Relaxed structures: WAl8

In WAl8, every Al atom was replaced by Si, Ga or In. Each began in the structure of WAl8, and the atoms and the lattice relaxed within its symmetry.

WAl8 (I4/mmm), unstable to distortion according to a learned potential, relaxed in SG4 (VASP):
{"group": "I4/mmm", "cell": {"a": 8.709, "c": 3.726}, "sites": [["Al", "8h", 0.1612, 0.1612, 0.5], ["Al", "8i", 0, 0.3253, 0], ["W", "2a", 0, 0, 0]]}

WAl8 (I4/mmm), unstable to distortion according to a learned potential, relaxed in HSEsol (our DFT code):
{"group": "I4/mmm", "cell": {"a": 8.698, "c": 3.711}, "sites": [["Al", "8h", 0.1602, 0.1602, 0.5], ["Al", "8i", 0, 0.324, 0], ["W", "2a", 0, 0, 0]]}

WSi8 (I4/mmm), unstable to distortion according to a learned potential, relaxed in PBEsol (our DFT code):
{"group": "I4/mmm", "cell": {"a": 8.504, "c": 3.424}, "sites": [["Si", "8h", 0.1681, 0.1681, 0.5], ["Si", "8i", 0, 0.331, 0], ["W", "2a", 0, 0, 0]]}

WSi8 (I4/mmm), unstable to distortion according to a learned potential, relaxed in SG4 (VASP):
{"group": "I4/mmm", "cell": {"a": 8.481, "c": 3.415}, "sites": [["Si", "8h", 0.1685, 0.1685, 0.5], ["Si", "8i", 0, 0.3315, 0], ["W", "2a", 0, 0, 0]]}

WSi8 (I4/mmm), unstable to distortion according to a learned potential, relaxed in HSE06 (our DFT code):
{"group": "I4/mmm", "cell": {"a": 8.517, "c": 3.425}, "sites": [["Si", "8h", 0.1679, 0.1679, 0.5], ["Si", "8i", 0, 0.3312, 0], ["W", "2a", 0, 0, 0]]}

WSi8 (I4/mmm), unstable to distortion according to a learned potential, relaxed in HSEsol (our DFT code):
{"group": "I4/mmm", "cell": {"a": 8.468, "c": 3.407}, "sites": [["Si", "8h", 0.168, 0.168, 0.5], ["Si", "8i", 0, 0.3315, 0], ["W", "2a", 0, 0, 0]]}

WGa8 (I4/mmm), unstable to distortion according to a learned potential, relaxed in PBEsol (our DFT code):
{"group": "I4/mmm", "cell": {"a": 9.025, "c": 3.604}, "sites": [["Ga", "8h", 0.1604, 0.1604, 0.5], ["Ga", "8i", 0, 0.3248, 0], ["W", "2a", 0, 0, 0]]}

WGa8 (I4/mmm), unstable to distortion according to a learned potential, relaxed in SG4 (VASP):
{"group": "I4/mmm", "cell": {"a": 9.0, "c": 3.6}, "sites": [["Ga", "8h", 0.1611, 0.1611, 0.5], ["Ga", "8i", 0, 0.3252, 0], ["W", "2a", 0, 0, 0]]}

WGa8 (I4/mmm), unstable to distortion according to a learned potential, relaxed in HSE06 (our DFT code):
{"group": "I4/mmm", "cell": {"a": 9.087, "c": 3.641}, "sites": [["Ga", "8h", 0.1591, 0.1591, 0.5], ["Ga", "8i", 0, 0.3235, 0], ["W", "2a", 0, 0, 0]]}

WGa8 (I4/mmm), unstable to distortion according to a learned potential, relaxed in HSEsol (our DFT code):
{"group": "I4/mmm", "cell": {"a": 8.979, "c": 3.604}, "sites": [["Ga", "8h", 0.1598, 0.1598, 0.5], ["Ga", "8i", 0, 0.3237, 0], ["W", "2a", 0, 0, 0]]}

WIn8 (I4/mmm), unstable to distortion according to a learned potential, relaxed in PBEsol (our DFT code):
{"group": "I4/mmm", "cell": {"a": 10.087, "c": 4.045}, "sites": [["In", "8h", 0.1541, 0.1541, 0.5], ["In", "8i", 0, 0.3242, 0], ["W", "2a", 0, 0, 0]]}

WIn8 (I4/mmm), unstable to distortion according to a learned potential, relaxed in SG4 (VASP):
{"group": "I4/mmm", "cell": {"a": 10.048, "c": 4.052}, "sites": [["In", "8h", 0.1548, 0.1548, 0.5], ["In", "8i", 0, 0.3244, 0], ["W", "2a", 0, 0, 0]]}

WIn8 (I4/mmm), unstable to distortion according to a learned potential, relaxed in HSE06 (our DFT code):
{"group": "I4/mmm", "cell": {"a": 10.188, "c": 4.075}, "sites": [["In", "8h", 0.1527, 0.1527, 0.5], ["In", "8i", 0, 0.3235, 0], ["W", "2a", 0, 0, 0]]}

WIn8 (I4/mmm), unstable to distortion according to a learned potential, relaxed in HSEsol (our DFT code):
{"group": "I4/mmm", "cell": {"a": 10.033, "c": 4.036}, "sites": [["In", "8h", 0.1536, 0.1536, 0.5], ["In", "8i", 0, 0.3234, 0], ["W", "2a", 0, 0, 0]]}

WSi8 (I4/mmm), held on the lattice of WAl8, relaxed in r2SCAN (our DFT code):
{"group": "I4/mmm", "cell": {"a": 8.692, "c": 3.721}, "sites": [["Si", "8h", 0.1632, 0.1632, 0.5], ["Si", "8i", 0, 0.3228, 0], ["W", "2a", 0, 0, 0]]}

WSi8 (I4/mmm), held on the lattice of WAl8, relaxed in PBEsol (our DFT code):
{"group": "I4/mmm", "cell": {"a": 8.71, "c": 3.727}, "sites": [["Si", "8h", 0.163, 0.163, 0.5], ["Si", "8i", 0, 0.324, 0], ["W", "2a", 0, 0, 0]]}

WSi8 (I4/mmm), held on the lattice of WAl8, relaxed in SG4 (VASP):
{"group": "I4/mmm", "cell": {"a": 8.709, "c": 3.726}, "sites": [["Si", "8h", 0.1636, 0.1636, 0.5], ["Si", "8i", 0, 0.3249, 0], ["W", "2a", 0, 0, 0]]}

WSi8 (I4/mmm), held on the lattice of WAl8, relaxed in HSE06 (our DFT code):
{"group": "I4/mmm", "cell": {"a": 8.737, "c": 3.73}, "sites": [["Si", "8h", 0.1624, 0.1624, 0.5], ["Si", "8i", 0, 0.323, 0], ["W", "2a", 0, 0, 0]]}

WSi8 (I4/mmm), held on the lattice of WAl8, relaxed in HSEsol (our DFT code):
{"group": "I4/mmm", "cell": {"a": 8.698, "c": 3.711}, "sites": [["Si", "8h", 0.1625, 0.1625, 0.5], ["Si", "8i", 0, 0.3234, 0], ["W", "2a", 0, 0, 0]]}
